Relaxed structures from a DFT study of N on O's site in NbO2 (I41/a)

They can include metastable forms and reference structures, such as a clean host or a free molecule. Learned potentials proposed many of the starting structures, and made any amorphous part.

A periodic cell (NNb32O63, charge +5), relaxed in r2SCAN:
96
Lattice="-6.8629 -6.8629 -2.9952 -6.8629 6.8629 -2.9952 0 0 -11.981" pbc="T T T"
N -12.07 0.373 -16.489
Nb -8.39 5.136 -15.111
O -7.184 -5.117 -14.976
O -10.615 -1.598 -15.027
Nb -12.128 1.58 -15.001
O -10.104 1.81 -15.012
Nb -8.637 -1.643 -14.84
O -7.072 1.719 -14.783
Nb -8.653 1.871 -13.59
O -5.194 -3.787 -13.503
O -8.645 -3.203 -13.494
Nb -5.09 -1.722 -13.476
O -12.039 0.292 -13.524
O -5.091 0.256 -13.504
O -5.117 3.085 -13.472
O -8.536 -0.149 -13.386
O -8.524 3.816 -13.425
Nb -5.258 5.013 -13.314
Nb -8.554 -1.695 -12.126
O -7.284 -5.116 -11.973
O -3.603 -1.808 -11.973
O -10.527 -1.718 -11.969
O -10.014 1.674 -12.029
O -6.658 5.167 -11.963
O -6.554 -1.744 -11.944
Nb -5.256 1.604 -11.942
Nb -11.948 1.71 -11.863
O -7.161 1.7 -11.942
O -3.093 1.679 -11.948
O -5.041 3.178 -10.732
Nb -5.077 -1.804 -10.638
Nb -1.646 1.605 -10.619
O -8.692 3.619 -10.641
O -5.19 -3.742 -10.451
O -8.537 -3.073 -10.466
O -1.758 -0.355 -10.475
O -8.588 -0.313 -10.507
O -12.064 0.163 -10.491
O -5.081 0.244 -10.414
Nb -5.19 5.107 -10.383
Nb -8.616 -4.991 -10.332
Nb -8.608 1.625 -10.336
O -10.611 -1.697 -9.221
O -6.541 -1.651 -9.064
O -6.998 1.843 -9.071
Nb -5.011 1.819 -9.086
O -6.767 5.054 -9.054
O -7.155 -5.217 -9.043
O -3.032 1.761 -8.985
O -3.87 -1.694 -8.948
O -10.096 1.739 -8.855
Nb -8.637 -1.665 -8.801
Nb -1.909 -1.682 -8.844
Nb -5.218 5.015 -7.736
O -8.554 -3.317 -7.593
Nb -8.503 1.881 -7.65
O -5.205 -3.6 -7.547
Nb -11.594 -1.649 -7.53
Nb -5.447 -1.559 -7.463
O -1.754 -0.227 -7.477
O -11.969 0.312 -7.47
O -5.139 0.377 -7.535
O -8.493 -0.088 -7.41
O -5.1 3.064 -7.421
O -8.582 3.844 -7.402
Nb -5.144 -5.145 -6.215
Nb -8.652 -1.715 -6.185
Nb -1.928 -1.778 -6.1
O -3.902 -1.769 -6.032
Nb -11.823 1.655 -6.007
O -3.158 1.693 -6.006
O -9.925 1.753 -5.97
O -7.168 1.77 -6.013
O -7.092 -5.18 -5.896
O -6.562 -1.74 -5.896
O -6.409 5.168 -5.948
O -10.632 -1.695 -5.791
Nb -5.249 1.712 -5.834
Nb -8.341 5.205 -5.84
Nb -8.595 -4.984 -4.613
O -1.756 -0.375 -4.555
O -8.561 -0.303 -4.571
O -5.128 0.138 -4.561
O -8.501 3.652 -4.565
O -5.189 -3.784 -4.5
O -5.068 3.266 -4.484
O -8.582 -3.061 -4.437
Nb -1.699 1.584 -4.377
Nb -5.111 -1.836 -4.274
Nb -8.508 1.618 -4.338
Nb -5.171 1.672 -3.18
O -6.607 -1.702 -2.986
O -3.612 -1.744 -2.975
O -6.41 5.144 -3
O -3.203 1.691 -2.935
O -1.673 -0.185 -1.397

A periodic cell (NNb32O63, charge +7), relaxed in r2SCAN:
96
Lattice="-6.8629 -6.8629 -2.9952 -6.8629 6.8629 -2.9952 0 0 -11.981" pbc="T T T"
N -11.902 0.337 -16.63
Nb -12.031 -1.601 -16.315
Nb -11.878 1.509 -15.068
O -6.962 -5.042 -14.951
O -10.565 -1.815 -14.974
O -9.845 1.702 -14.969
Nb -8.59 -2.052 -14.917
Nb -8.395 5.018 -14.921
O -7.222 1.753 -14.792
Nb -8.538 -5.095 -13.649
Nb -5.068 -1.778 -13.553
O -8.59 -0.402 -13.457
O -12.004 0.249 -13.483
O -5.197 0.266 -13.484
O -5.142 3.172 -13.544
O -8.605 3.778 -13.45
O -5.076 -3.767 -13.255
Nb -8.682 1.55 -13.333
O -8.544 -3.11 -13.22
Nb -5.218 1.744 -12.223
O -10.519 -1.741 -12.045
O -6.541 -1.672 -11.998
O -3.6 -1.67 -11.989
O -10.105 1.68 -12.012
O -7.224 1.711 -11.963
O -6.649 5.146 -11.994
O -7.078 -5.216 -11.948
O -3.275 1.694 -11.931
Nb -8.501 -1.659 -11.764
O -8.692 3.741 -10.69
Nb -8.515 -5.113 -10.647
Nb -5.029 -1.875 -10.647
O -5.138 -3.769 -10.491
O -1.671 -0.316 -10.525
O -8.656 -0.206 -10.456
O -12.038 0.173 -10.48
O -5.168 0.37 -10.544
O -5.166 3.044 -10.518
O -8.562 -3.124 -10.405
Nb -5.189 5.098 -10.405
Nb -8.667 1.806 -10.341
O -6.506 -1.61 -9.21
O -10.578 -1.684 -9.063
Nb -5.121 1.597 -9.08
O -7.294 -5.186 -8.983
O -3.846 -1.631 -9.016
O -3.115 1.68 -8.954
O -10.2 1.803 -8.977
O -7.106 1.778 -8.978
O -6.696 5.052 -9.007
Nb -5.325 -5.203 -8.882
Nb -1.864 -1.581 -8.921
Nb -8.478 -1.642 -8.81
Nb -8.642 1.887 -7.687
Nb -5.145 4.988 -7.675
O -5.26 -3.615 -7.608
O -8.676 -3.249 -7.501
Nb -11.762 -1.557 -7.513
Nb -5.519 -1.65 -7.46
O -5.199 0.325 -7.531
O -11.987 0.414 -7.489
O -5.103 3.055 -7.515
O -1.754 -0.265 -7.398
O -8.682 -0.073 -7.437
O -8.554 3.852 -7.358
Nb -5.363 -5.155 -6.184
Nb -8.482 -1.663 -6.2
O -3.854 -1.781 -6.076
O -3.102 1.684 -6.099
O -7.191 1.754 -6.145
O -7.324 -5.196 -6.027
Nb -1.929 -1.804 -6.045
O -10.594 -1.656 -5.957
Nb -11.806 1.886 -5.984
O -6.411 5.195 -5.986
Nb -8.384 5.313 -5.972
O -9.828 1.876 -5.865
O -6.525 -1.691 -5.777
Nb -5.195 1.718 -5.79
O -5.186 -3.769 -4.645
O -8.611 -3.072 -4.649
O -1.728 -0.332 -4.54
O -5.061 0.117 -4.537
Nb -8.284 1.552 -4.508
O -5.096 3.31 -4.516
O -8.384 3.836 -4.482
O -8.489 -0.335 -4.45
Nb -2.038 1.693 -4.446
Nb -8.563 -5.047 -4.26
Nb -5.08 -1.833 -4.241
Nb -5.212 1.714 -3.198
O -6.635 -1.821 -2.956
O -6.419 5.176 -2.995
O -3.521 -1.712 -2.934
O -3.149 1.624 -2.85
O -1.603 -0.336 -1.425

A periodic cell (NNb32O63, charge +1), relaxed in HSE06:
96
Lattice="-6.8629 -6.8629 -2.9952 -6.8629 6.8629 -2.9952 0 0 -11.981" pbc="T T T"
O -12.025 0.206 -16.501
O -7.051 -5.145 -15.012
O -10.612 -1.747 -14.983
O -7.042 1.78 -14.979
O -10.11 1.728 -14.945
Nb -8.723 -1.727 -14.797
Nb -5.146 5.003 -13.7
Nb -5.142 -1.496 -13.646
Nb -8.581 1.867 -13.648
O -5.156 -3.609 -13.478
N -11.982 0.309 -13.484
O -5.148 0.405 -13.496
O -8.616 3.769 -13.464
O -8.564 -3.257 -13.429
O -8.58 -0.189 -13.444
Nb -12.007 -1.634 -13.295
O -5.149 3.052 -13.288
Nb -5.298 -5.145 -12.2
Nb -1.852 -1.7 -12.176
Nb -8.428 -1.719 -12.145
Nb -11.854 1.542 -12.102
O -7.195 -5.152 -11.966
O -6.511 -1.72 -11.968
O -3.787 -1.717 -11.967
O -7.201 1.695 -11.994
O -3.251 1.701 -11.993
O -6.518 5.124 -11.991
O -10.494 -1.766 -11.919
O -9.95 1.723 -11.948
Nb -5.308 1.665 -11.763
Nb -8.412 5.146 -11.82
Nb -1.706 1.57 -10.662
Nb -12.012 -1.657 -10.611
O -5.146 -3.826 -10.457
O -8.568 -3.09 -10.482
O -8.573 -0.341 -10.492
O -1.735 -0.33 -10.463
O -5.155 0.158 -10.475
O -12.017 0.351 -10.48
O -5.162 3.176 -10.506
O -8.56 3.612 -10.52
Nb -8.571 -4.997 -10.31
Nb -5.139 -1.865 -10.309
Nb -8.58 1.569 -10.308
Nb -4.985 1.686 -9.103
O -7.056 -5.128 -8.956
O -10.627 -1.695 -8.98
O -6.656 -1.732 -9.006
O -3.646 -1.736 -8.988
O -10.115 1.692 -9.017
O -7.041 1.714 -8.951
O -3.093 1.708 -8.965
O -6.671 5.106 -8.924
Nb -8.717 -1.708 -8.805
Nb -8.586 1.859 -7.67
Nb -5.152 -1.912 -7.632
O -8.535 -0.177 -7.463
O -1.701 -0.19 -7.521
O -5.159 0.232 -7.5
O -12.032 0.307 -7.486
O -5.165 3.134 -7.487
O -8.589 3.763 -7.479
O -5.152 -3.798 -7.417
O -8.56 -3.242 -7.45
Nb -8.454 -1.705 -6.157
Nb -1.85 -1.722 -6.177
Nb -5.309 1.654 -6.228
O -7.178 -5.16 -6.021
O -10.412 -1.688 -5.952
O -6.493 -1.699 -5.967
O -3.772 -1.712 -5.978
O -9.952 1.711 -6.014
O -7.188 1.711 -5.976
O -3.249 1.706 -5.99
O -6.525 5.163 -5.991
Nb -5.306 -5.126 -5.765
Nb -11.846 1.736 -5.829
Nb -8.441 5.151 -5.843
Nb -1.729 1.58 -4.677
O -5.154 3.085 -4.721
O -8.608 3.624 -4.553
O -5.169 -3.716 -4.515
O -8.557 -3.103 -4.5
O -8.551 -0.32 -4.477
O -1.731 -0.335 -4.491
O -5.153 0.428 -4.532
Nb -8.594 -5.006 -4.307
Nb -5.156 -1.498 -4.349
Nb -8.583 1.581 -4.316
Nb -5.147 5.024 -4.267
O -6.647 -1.708 -3.038
O -3.656 -1.701 -3.048
O -3.153 1.796 -3.002
Nb -5.017 2.105 -3.014
O -6.746 5.12 -2.964
O -1.74 -0.169 -1.578

A periodic cell (NNb32O63, net moment 1 μB), relaxed in HSE06:
96
Lattice="-6.8629 -6.8629 -2.9952 -6.8629 6.8629 -2.9952 0 0 -11.981" pbc="T T T"
O -12.035 0.331 -16.51
O -10.605 -1.717 -14.985
O -10.087 1.744 -14.983
O -7.03 1.785 -14.963
O -7.057 -5.143 -14.939
Nb -8.719 -1.721 -14.796
N -11.979 0.355 -13.656
Nb -8.589 1.862 -13.652
Nb -5.142 5.023 -13.689
Nb -5.139 -1.518 -13.627
O -5.141 -3.696 -13.494
O -5.147 0.381 -13.493
O -8.612 3.767 -13.459
O -8.566 -3.256 -13.439
O -8.563 -0.187 -13.443
Nb -12.003 -1.573 -13.279
O -5.148 3.073 -13.281
Nb -5.319 -5.16 -12.182
Nb -1.846 -1.702 -12.17
Nb -8.438 -1.723 -12.143
O -7.212 -5.142 -11.967
O -6.507 -1.751 -11.969
O -3.782 -1.742 -11.964
Nb -11.87 1.369 -12.031
O -9.98 1.672 -11.967
O -7.209 1.698 -11.982
O -3.256 1.704 -11.999
O -6.531 5.149 -11.989
O -10.454 -1.785 -11.932
Nb -8.421 5.145 -11.825
Nb -5.315 1.671 -11.747
Nb -1.73 1.573 -10.66
Nb -12.008 -1.635 -10.646
O -5.159 -3.871 -10.493
O -8.551 -3.102 -10.469
O -8.575 -0.336 -10.489
O -1.747 -0.331 -10.461
O -5.158 0.144 -10.479
O -5.169 3.188 -10.49
O -8.588 3.604 -10.536
Nb -8.573 -5.003 -10.3
Nb -5.145 -1.936 -10.312
O -12.016 0.337 -10.346
Nb -8.59 1.577 -10.303
Nb -4.989 1.679 -9.125
O -7.049 -5.182 -8.962
O -10.612 -1.715 -8.987
O -6.655 -1.733 -9.012
O -3.653 -1.741 -8.997
O -10.126 1.711 -9.013
O -7.057 1.716 -8.954
O -3.094 1.712 -8.957
O -6.702 5.103 -8.938
Nb -8.714 -1.708 -8.803
Nb -8.597 1.862 -7.668
Nb -5.15 -1.937 -7.634
O -5.154 -3.802 -7.479
O -8.556 -3.242 -7.451
O -8.551 -0.168 -7.457
O -1.714 -0.192 -7.527
O -5.168 0.249 -7.507
O -5.167 3.115 -7.495
O -8.606 3.764 -7.468
O -12.023 0.222 -7.441
Nb -8.442 -1.702 -6.156
Nb -1.847 -1.724 -6.176
Nb -5.304 1.656 -6.233
Nb -11.844 1.774 -6.15
O -7.206 -5.142 -5.992
O -6.497 -1.678 -5.968
O -3.771 -1.687 -5.986
O -9.945 1.717 -5.97
O -7.187 1.72 -5.985
O -3.244 1.706 -5.982
O -6.525 5.151 -5.995
O -10.406 -1.686 -5.931
Nb -5.313 -5.121 -5.757
Nb -8.427 5.152 -5.832
Nb -1.728 1.577 -4.66
O -5.147 3.075 -4.707
O -5.144 -3.57 -4.493
O -8.548 -3.097 -4.488
O -8.536 -0.323 -4.475
O -1.731 -0.332 -4.488
O -5.151 0.455 -4.527
O -8.582 3.63 -4.541
Nb -8.584 -5.002 -4.304
Nb -5.146 -1.49 -4.326
Nb -8.563 1.579 -4.316
Nb -5.14 5.026 -4.261
O -6.648 -1.683 -3.017
O -3.64 -1.668 -3.022
O -3.144 1.797 -2.99
Nb -5.017 2.11 -3.003
O -6.74 5.126 -2.947
O -1.728 -0.165 -1.559

A periodic cell (NNb32O63, charge -1), relaxed in HSE06:
96
Lattice="-6.8629 -6.8629 -2.9952 -6.8629 6.8629 -2.9952 0 0 -11.981" pbc="T T T"
O -12.027 0.185 -16.44
O -7.045 -5.131 -15.005
O -10.617 -1.723 -14.998
O -10.086 1.751 -14.98
O -7.036 1.726 -14.93
Nb -8.731 -1.71 -14.794
Nb -5.157 -1.587 -13.662
Nb -8.579 1.865 -13.652
Nb -5.146 4.993 -13.634
O -8.58 -3.247 -13.453
O -5.147 0.323 -13.484
N -11.993 0.354 -13.516
O -5.144 3.084 -13.486
O -8.581 3.777 -13.479
O -5.14 -3.602 -13.433
O -8.582 -0.177 -13.445
Nb -12.01 -1.491 -13.279
Nb -8.452 -1.714 -12.151
Nb -1.863 -1.714 -12.167
Nb -5.32 -5.169 -12.114
O -7.236 -5.127 -12.002
O -6.531 -1.718 -11.969
O -3.761 -1.715 -11.976
O -9.943 1.734 -11.957
O -7.213 1.712 -11.99
O -3.245 1.716 -12.027
O -6.523 5.138 -12.001
O -10.464 -1.748 -11.917
Nb -11.853 1.651 -11.846
Nb -5.297 1.712 -11.812
Nb -8.418 5.146 -11.818
Nb -1.723 1.572 -10.668
O -5.143 -3.778 -10.489
O -8.571 -3.089 -10.479
O -8.574 -0.333 -10.473
O -1.716 -0.332 -10.49
O -5.151 0.18 -10.521
O -5.148 3.223 -10.525
O -8.565 3.614 -10.518
O -12.005 0.173 -10.41
Nb -8.58 -4.997 -10.317
Nb -5.149 -1.866 -10.318
Nb -8.576 1.571 -10.304
Nb -5.005 1.718 -9.178
O -7.058 -5.121 -8.993
O -10.617 -1.718 -8.971
O -6.675 -1.723 -9.016
O -3.612 -1.721 -9.03
O -10.108 1.709 -8.959
O -3.096 1.713 -8.985
O -7.045 1.714 -8.944
O -6.698 5.119 -8.916
Nb -8.718 -1.717 -8.8
Nb -5.131 -1.591 -7.669
Nb -8.581 1.869 -7.657
Nb -5.145 5.007 -7.648
O -5.158 -3.622 -7.464
O -8.58 -0.185 -7.452
O -1.705 -0.178 -7.532
O -12.011 0.332 -7.484
O -5.143 0.317 -7.48
O -5.146 3.085 -7.481
O -8.593 3.772 -7.475
O -8.584 -3.251 -7.44
Nb -12.008 -1.567 -7.297
Nb -5.3 -5.138 -6.165
Nb -8.425 -1.712 -6.154
Nb -1.835 -1.71 -6.183
O -7.209 -5.156 -5.991
O -10.479 -1.715 -5.95
O -6.518 -1.72 -5.984
O -3.751 -1.726 -5.986
O -9.958 1.715 -5.982
O -7.205 1.715 -6.013
O -3.25 1.725 -6.034
O -6.522 5.154 -5.984
Nb -11.861 1.726 -5.8
Nb -5.296 1.713 -5.834
Nb -8.429 5.151 -5.828
Nb -1.728 1.573 -4.676
O -5.14 -3.776 -4.511
O -8.579 -3.086 -4.502
O -8.571 -0.328 -4.499
O -1.726 -0.327 -4.486
O -5.149 0.178 -4.539
O -5.154 3.25 -4.532
O -8.556 3.617 -4.533
Nb -8.577 -4.994 -4.329
Nb -5.14 -1.864 -4.329
Nb -8.563 1.574 -4.314
Nb -5.005 1.708 -3.186
O -6.683 -1.723 -3.043
O -3.619 -1.716 -3.026
O -3.103 1.714 -2.984
O -6.681 5.137 -2.957
O -1.704 -0.183 -1.532

A periodic cell (NNb32O63, net moment 1 μB), relaxed in HSE06:
96
Lattice="-6.8629 -6.8629 -2.9952 -6.8629 6.8629 -2.9952 0 0 -11.981" pbc="T T T"
O -12.005 0.383 -16.492
O -7.072 -5.162 -14.99
O -10.604 -1.709 -15.003
O -10.092 1.754 -15.043
O -7.039 1.715 -14.932
O -6.726 5.173 -14.909
Nb -8.725 -1.713 -14.8
N -12.021 0.26 -13.656
Nb -8.584 1.855 -13.667
O -5.137 -3.765 -13.616
Nb -5.143 -1.611 -13.606
Nb -5.14 5.048 -13.647
O -5.156 0.29 -13.513
O -5.139 3.103 -13.537
O -8.605 3.757 -13.46
O -8.616 -3.25 -13.45
O -8.58 -0.181 -13.433
Nb -11.987 -1.591 -13.223
Nb -1.835 -1.722 -12.169
Nb -8.437 -1.725 -12.149
Nb -11.855 1.619 -12.093
O -3.261 1.718 -12.058
O -7.223 -5.114 -12.038
O -6.503 -1.766 -11.959
O -3.781 -1.763 -11.971
O -7.191 1.719 -12.024
O -6.516 5.143 -12.003
O -10.439 -1.728 -11.869
O -9.958 1.694 -11.942
Nb -5.288 1.763 -11.861
Nb -5.31 -5.112 -11.833
Nb -8.394 5.14 -11.827
Nb -1.736 1.57 -10.673
O -5.147 0.22 -10.577
O -5.143 3.261 -10.553
O -5.137 -3.696 -10.473
O -8.543 -3.102 -10.465
O -8.516 -0.339 -10.474
O -1.777 -0.335 -10.469
O -8.531 3.606 -10.525
O -12.007 0.302 -10.376
Nb -8.565 -5.006 -10.327
Nb -5.13 -1.709 -10.261
Nb -8.547 1.567 -10.32
Nb -5.001 1.752 -9.183
O -6.649 -1.751 -8.968
O -3.622 -1.753 -8.962
O -10.074 1.71 -8.984
O -3.11 1.719 -8.954
O -7.045 -5.159 -8.941
O -10.61 -1.671 -8.946
O -7.01 1.721 -8.942
O -6.685 5.139 -8.892
Nb -8.71 -1.719 -8.798
Nb -8.555 1.862 -7.675
Nb -5.132 -1.556 -7.603
Nb -5.135 5.051 -7.593
O -5.145 -3.751 -7.462
O -8.528 -0.186 -7.455
O -1.685 -0.186 -7.531
O -5.131 0.324 -7.495
O -12.012 0.447 -7.482
O -5.133 3.137 -7.493
O -8.572 3.767 -7.475
O -8.583 -3.255 -7.445
Nb -12.007 -1.617 -7.255
Nb -8.44 -1.717 -6.152
Nb -1.825 -1.723 -6.182
Nb -5.304 -5.094 -6.136
O -3.245 1.728 -6.054
O -7.202 -5.149 -5.994
O -6.493 -1.759 -5.966
O -3.75 -1.757 -5.972
O -9.924 1.697 -6.016
O -7.172 1.722 -6.021
O -6.512 5.197 -5.962
O -10.437 -1.676 -5.937
Nb -11.823 1.658 -5.898
Nb -5.279 1.732 -5.829
Nb -8.425 5.148 -5.831
Nb -1.736 1.571 -4.682
O -5.142 0.164 -4.551
O -8.54 3.612 -4.552
O -5.134 -3.812 -4.512
O -8.565 -3.094 -4.497
O -8.529 -0.326 -4.496
O -1.744 -0.329 -4.487
O -5.154 3.238 -4.479
Nb -8.577 -5 -4.327
Nb -5.143 -1.821 -4.299
Nb -8.544 1.578 -4.324
Nb -4.995 1.695 -3.172
O -6.667 -1.759 -3.017
O -3.624 -1.75 -3.006
O -3.1 1.705 -2.994
O -1.73 -0.189 -1.543

A periodic cell (NNb32O63, charge +1), relaxed in DD-RSH-CAM:
96
Lattice="-6.8629 -6.8629 -2.9952 -6.8629 6.8629 -2.9952 0 0 -11.981" pbc="T T T"
O -12.023 0.212 -16.502
O -7.056 -5.145 -15.012
O -10.607 -1.749 -14.981
O -7.048 1.779 -14.979
O -10.102 1.729 -14.943
Nb -8.722 -1.728 -14.799
Nb -5.147 5.009 -13.699
Nb -5.143 -1.5 -13.646
Nb -8.581 1.864 -13.646
O -5.155 -3.617 -13.479
N -11.978 0.304 -13.471
O -5.15 0.397 -13.49
O -8.613 3.763 -13.463
O -8.563 -3.253 -13.426
O -8.577 -0.195 -13.442
Nb -12.007 -1.643 -13.294
O -5.15 3.049 -13.298
Nb -5.294 -5.143 -12.198
Nb -1.849 -1.7 -12.174
Nb -8.431 -1.721 -12.143
Nb -11.853 1.547 -12.103
O -7.187 -5.151 -11.969
O -6.515 -1.721 -11.969
O -3.785 -1.717 -11.968
O -7.194 1.696 -11.992
O -3.246 1.702 -11.994
O -6.524 5.122 -11.989
O -10.499 -1.766 -11.915
O -9.95 1.721 -11.949
Nb -5.305 1.666 -11.768
Nb -8.416 5.146 -11.821
Nb -1.704 1.571 -10.661
Nb -12.014 -1.659 -10.61
O -5.144 -3.821 -10.451
O -8.567 -3.096 -10.481
O -8.572 -0.337 -10.49
O -1.732 -0.325 -10.463
O -5.157 0.167 -10.478
O -12.015 0.353 -10.489
O -5.162 3.166 -10.508
O -8.561 3.617 -10.522
Nb -8.57 -5.001 -10.313
Nb -5.14 -1.859 -10.311
Nb -8.581 1.57 -10.309
Nb -4.987 1.686 -9.093
O -7.061 -5.129 -8.958
O -10.621 -1.696 -8.981
O -6.652 -1.728 -9.007
O -3.653 -1.732 -8.991
O -10.11 1.694 -9.018
O -7.046 1.714 -8.951
O -3.1 1.707 -8.965
O -6.668 5.108 -8.921
Nb -8.715 -1.707 -8.807
Nb -8.585 1.856 -7.67
Nb -5.154 -1.907 -7.63
O -8.54 -0.183 -7.459
O -1.699 -0.196 -7.524
O -5.161 0.241 -7.491
O -12.032 0.315 -7.492
O -5.166 3.136 -7.482
O -8.589 3.758 -7.48
O -5.152 -3.788 -7.414
O -8.56 -3.237 -7.447
Nb -8.46 -1.705 -6.155
Nb -1.848 -1.722 -6.176
Nb -5.307 1.659 -6.222
O -7.171 -5.16 -6.021
O -10.418 -1.694 -5.952
O -6.499 -1.698 -5.966
O -3.767 -1.711 -5.98
O -9.956 1.714 -6.013
O -7.183 1.711 -5.979
O -3.242 1.708 -5.99
O -6.532 5.163 -5.992
Nb -5.305 -5.125 -5.772
Nb -11.845 1.734 -5.834
Nb -8.446 5.152 -5.846
Nb -1.727 1.584 -4.68
O -5.153 3.084 -4.708
O -8.607 3.63 -4.556
O -5.169 -3.726 -4.521
O -8.559 -3.109 -4.499
O -8.555 -0.314 -4.477
O -1.732 -0.329 -4.49
O -5.153 0.423 -4.536
Nb -5.158 -1.498 -4.354
Nb -8.593 -5.01 -4.306
Nb -8.582 1.584 -4.317
Nb -5.148 5.029 -4.271
O -3.665 -1.702 -3.052
O -6.641 -1.708 -3.043
O -3.158 1.796 -3.001
Nb -5.017 2.094 -3.013
O -6.742 5.118 -2.965
O -1.74 -0.175 -1.58

A periodic cell (NNb32O63, net moment 1 μB), relaxed in DD-RSH-CAM:
96
Lattice="-6.8629 -6.8629 -2.9952 -6.8629 6.8629 -2.9952 0 0 -11.981" pbc="T T T"
O -12.035 0.337 -16.505
O -10.6 -1.72 -14.983
O -10.079 1.742 -14.982
O -7.034 1.782 -14.965
O -7.061 -5.143 -14.94
Nb -8.718 -1.721 -14.797
Nb -8.586 1.859 -13.653
Nb -5.143 5.023 -13.688
Nb -5.14 -1.52 -13.628
N -11.981 0.356 -13.643
O -5.143 -3.706 -13.491
O -5.148 0.373 -13.487
O -8.61 3.761 -13.459
O -8.568 -3.251 -13.436
O -8.562 -0.192 -13.44
Nb -12.004 -1.582 -13.275
O -5.146 3.067 -13.292
Nb -5.317 -5.161 -12.176
Nb -1.843 -1.703 -12.167
Nb -8.442 -1.723 -12.142
O -7.207 -5.142 -11.971
O -6.512 -1.749 -11.97
O -3.779 -1.741 -11.967
Nb -11.868 1.387 -12.029
O -9.981 1.675 -11.967
O -7.2 1.699 -11.981
O -3.25 1.704 -12
O -6.537 5.145 -11.988
O -10.458 -1.776 -11.928
Nb -8.424 5.145 -11.827
Nb -5.31 1.673 -11.749
Nb -1.728 1.575 -10.661
Nb -12.01 -1.642 -10.645
O -5.157 -3.863 -10.496
O -8.554 -3.107 -10.47
O -8.575 -0.331 -10.488
O -1.744 -0.326 -10.462
O -5.159 0.155 -10.482
O -5.169 3.18 -10.492
O -8.587 3.61 -10.538
O -12.014 0.338 -10.361
Nb -8.572 -5.006 -10.303
Nb -5.146 -1.928 -10.316
Nb -8.589 1.58 -10.304
Nb -4.99 1.68 -9.112
O -7.054 -5.178 -8.964
O -10.606 -1.716 -8.985
O -6.65 -1.732 -9.016
O -3.661 -1.739 -9.001
O -10.12 1.711 -9.016
O -7.062 1.716 -8.956
O -3.099 1.711 -8.96
O -6.701 5.109 -8.935
Nb -8.712 -1.708 -8.805
Nb -8.595 1.859 -7.67
Nb -5.152 -1.931 -7.634
O -5.155 -3.791 -7.474
O -8.554 -0.173 -7.454
O -1.714 -0.197 -7.531
O -5.169 0.257 -7.498
O -5.167 3.113 -7.489
O -8.604 3.759 -7.47
O -8.556 -3.236 -7.448
O -12.02 0.226 -7.441
Nb -8.447 -1.701 -6.153
Nb -1.846 -1.723 -6.174
Nb -5.301 1.658 -6.225
Nb -11.844 1.771 -6.148
O -7.199 -5.143 -5.991
O -6.503 -1.68 -5.968
O -3.767 -1.688 -5.989
O -9.949 1.72 -5.972
O -7.181 1.72 -5.988
O -3.237 1.709 -5.982
O -6.533 5.152 -5.994
O -10.413 -1.692 -5.93
Nb -5.309 -5.123 -5.761
Nb -8.432 5.153 -5.835
Nb -1.725 1.581 -4.662
O -5.146 3.072 -4.695
O -5.145 -3.581 -4.495
O -8.551 -3.102 -4.486
O -8.54 -0.317 -4.475
O -1.732 -0.325 -4.487
O -5.15 0.446 -4.531
O -8.581 3.635 -4.543
Nb -8.583 -5.005 -4.305
Nb -5.149 -1.499 -4.33
Nb -8.562 1.582 -4.319
Nb -5.142 5.031 -4.263
O -6.643 -1.684 -3.021
O -3.648 -1.672 -3.027
O -3.148 1.796 -2.991
Nb -5.016 2.096 -3.004
O -6.736 5.123 -2.947
O -1.728 -0.171 -1.561

A periodic cell (NNb32O63, charge -1), relaxed in DD-RSH-CAM:
96
Lattice="-6.8629 -6.8629 -2.9952 -6.8629 6.8629 -2.9952 0 0 -11.981" pbc="T T T"
O -12.027 0.193 -16.437
O -7.05 -5.132 -15.006
O -10.612 -1.723 -14.998
O -10.077 1.75 -14.979
O -7.039 1.727 -14.927
Nb -8.728 -1.711 -14.795
Nb -5.158 -1.59 -13.662
Nb -8.577 1.861 -13.651
Nb -5.148 4.997 -13.632
O -8.581 -3.243 -13.451
O -5.146 0.318 -13.486
N -11.995 0.351 -13.517
O -5.144 3.091 -13.486
O -8.581 3.77 -13.479
O -5.142 -3.604 -13.431
O -8.581 -0.183 -13.444
Nb -12.011 -1.494 -13.281
Nb -1.861 -1.715 -12.166
Nb -5.318 -5.167 -12.113
Nb -8.456 -1.716 -12.149
O -7.232 -5.128 -12.005
O -6.537 -1.718 -11.97
O -3.756 -1.716 -11.978
O -9.947 1.732 -11.954
O -7.206 1.712 -11.989
O -3.24 1.717 -12.029
O -6.53 5.138 -12.003
O -10.47 -1.745 -11.913
Nb -11.854 1.654 -11.846
Nb -5.293 1.712 -11.813
Nb -8.423 5.144 -11.82
Nb -1.722 1.574 -10.667
O -5.143 -3.772 -10.49
O -8.573 -3.095 -10.478
O -8.574 -0.328 -10.471
O -1.717 -0.327 -10.492
O -5.151 0.184 -10.526
O -5.149 3.215 -10.526
O -8.565 3.618 -10.52
O -12.005 0.18 -10.406
Nb -8.579 -5.001 -10.319
Nb -5.15 -1.863 -10.32
Nb -8.576 1.572 -10.305
Nb -5.007 1.716 -9.176
O -7.064 -5.122 -8.993
O -10.612 -1.717 -8.969
O -6.671 -1.725 -9.018
O -3.619 -1.722 -9.033
O -10.101 1.71 -8.956
O -3.101 1.712 -8.986
O -7.049 1.714 -8.942
O -6.694 5.12 -8.913
Nb -8.716 -1.718 -8.801
Nb -5.132 -1.594 -7.668
Nb -8.579 1.865 -7.655
Nb -5.146 5.013 -7.646
O -5.159 -3.625 -7.458
O -1.706 -0.184 -7.535
O -12.01 0.328 -7.483
O -5.143 0.311 -7.479
O -5.145 3.092 -7.482
O -8.591 3.765 -7.476
O -8.583 -3.246 -7.438
O -8.58 -0.191 -7.449
Nb -12.009 -1.569 -7.298
Nb -5.297 -5.136 -6.161
Nb -8.429 -1.714 -6.152
Nb -1.832 -1.711 -6.182
O -7.203 -5.156 -5.992
O -6.524 -1.719 -5.984
O -3.746 -1.726 -5.988
O -9.962 1.716 -5.978
O -7.199 1.715 -6.014
O -3.245 1.725 -6.037
O -6.528 5.155 -5.983
O -10.485 -1.715 -5.947
Nb -11.862 1.728 -5.802
Nb -5.291 1.715 -5.836
Nb -8.433 5.149 -5.829
Nb -1.728 1.575 -4.675
O -5.14 -3.771 -4.512
O -8.579 -3.093 -4.502
O -8.57 -0.323 -4.497
O -1.725 -0.322 -4.487
O -5.149 0.184 -4.541
O -5.153 3.246 -4.534
O -8.555 3.622 -4.534
Nb -8.576 -4.998 -4.331
Nb -5.141 -1.859 -4.332
Nb -8.561 1.575 -4.315
Nb -5.007 1.71 -3.185
O -6.678 -1.724 -3.045
O -3.625 -1.717 -3.03
O -3.108 1.715 -2.984
O -6.676 5.137 -2.955
O -1.705 -0.189 -1.535
